Relaxed structures: ThSi2

The crystal structure of ThSi2 was changed from I41/amd to AlB2 type, MoSi2 type or fluorite. The composition was held, and the atoms and the lattice relaxed within each structure's symmetry.

ThSi2 (I41/amd), relaxed in r2SCAN (our DFT code):
{"group": "I4_1/amd", "origin": 2, "cell": {"a": 4.141, "c": 14.373}, "sites": [["Si", "8e", 0, 0.25, 0.2914], ["Th", "4a", 0, 0.25, 0.875]]}

ThSi2 (I41/amd), relaxed in PBEsol (our DFT code):
{"group": "I4_1/amd", "origin": 2, "cell": {"a": 4.085, "c": 14.366}, "sites": [["Si", "8e", 0, 0.25, 0.2919], ["Th", "4a", 0, 0.25, 0.875]]}

ThSi2 (I41/amd), relaxed in LDA (VASP):
{"group": "I4_1/amd", "origin": 2, "cell": {"a": 4.074, "c": 14.311}, "sites": [["Si", "8e", 0, 0.25, 0.2918], ["Th", "4a", 0, 0.25, 0.875]]}

ThSi2 (I41/amd), relaxed in r2SCAN+SOC (our DFT code):
{"group": "I4_1/amd", "origin": 2, "cell": {"a": 4.134, "c": 14.384}, "sites": [["Si", "8e", 0, 0.25, 0.2915], ["Th", "4a", 0, 0.25, 0.875]]}

ThSi2 (P6/mmm), relaxed in LDA (VASP):
{"group": "P6/mmm", "cell": {"a": 4.077, "c": 4.108}, "sites": [["Si", "2d", "1/3", "2/3", 0.5], ["Th", "1a", 0, 0, 0]]}

ThSi2 (I4/mmm), relaxed in r2SCAN (our DFT code):
{"group": "I4/mmm", "cell": {"a": 3.453, "c": 10.327}, "sites": [["Si", "4e", 0, 0, 0.2933], ["Th", "2a", 0, 0, 0]]}

ThSi2 (I4/mmm), relaxed in PBEsol (our DFT code):
{"group": "I4/mmm", "cell": {"a": 3.402, "c": 10.251}, "sites": [["Si", "4e", 0, 0, 0.2959], ["Th", "2a", 0, 0, 0]]}

ThSi2 (I4/mmm), relaxed in LDA (VASP):
{"group": "I4/mmm", "cell": {"a": 3.392, "c": 10.222}, "sites": [["Si", "4e", 0, 0, 0.2959], ["Th", "2a", 0, 0, 0]]}

ThSi2 (I4/mmm), relaxed in r2SCAN+SOC (our DFT code):
{"group": "I4/mmm", "cell": {"a": 3.459, "c": 10.294}, "sites": [["Si", "4e", 0, 0, 0.2939], ["Th", "2a", 0, 0, 0]]}

ThSi2 (Fm-3m), unstable to distortion according to a learned potential, relaxed in r2SCAN (our DFT code):
{"group": "Fm-3m", "cell": {"a": 6.814}, "sites": [["Si", "8c", 0.25, 0.25, 0.25], ["Th", "4a", 0, 0, 0]]}

ThSi2 (Fm-3m), unstable to distortion according to a learned potential, relaxed in PBEsol (our DFT code):
{"group": "Fm-3m", "cell": {"a": 6.72}, "sites": [["Si", "8c", 0.25, 0.25, 0.25], ["Th", "4a", 0, 0, 0]]}

ThSi2 (Fm-3m), unstable to distortion according to a learned potential, relaxed in LDA (VASP):
{"group": "Fm-3m", "cell": {"a": 6.696}, "sites": [["Si", "8c", 0.25, 0.25, 0.25], ["Th", "4a", 0, 0, 0]]}

ThSi2 (Fm-3m), unstable to distortion according to a learned potential, relaxed in r2SCAN+SOC (our DFT code):
{"group": "Fm-3m", "cell": {"a": 6.809}, "sites": [["Si", "8c", 0.25, 0.25, 0.25], ["Th", "4a", 0, 0, 0]]}
